Relaxed structures: GaYO3

In GaYO3, a fraction x of the Y atoms was replaced by La. Every composition used one cell of 10 atoms with 2 of these sites, and the atoms and the lattice relaxed.

GaYO3 (R-3c), unstable to distortion according to a learned potential, relaxed in r2SCAN:
{"group": "R-3c", "cell": {"a": 5.425, "c": 12.893}, "sites": [["Ga", "6b", 0, 0, 0], ["O", "18e", 0, 0.4085, 0.25], ["Y", "6a", 0, 0, 0.25]]}

Ga2LaYO6 (R32), unstable to distortion according to a learned potential, relaxed in r2SCAN:
{"group": "R32", "cell": {"a": 5.479, "c": 13.156}, "sites": [["Ga", "6c", 0, 0, 0.2499], ["La", "3a", 0, 0, 0], ["O", "9d", 0, 0.4334, 0], ["O", "9e", 0, 0.5894, 0.5], ["Y", "3b", 0, 0, 0.5]]}
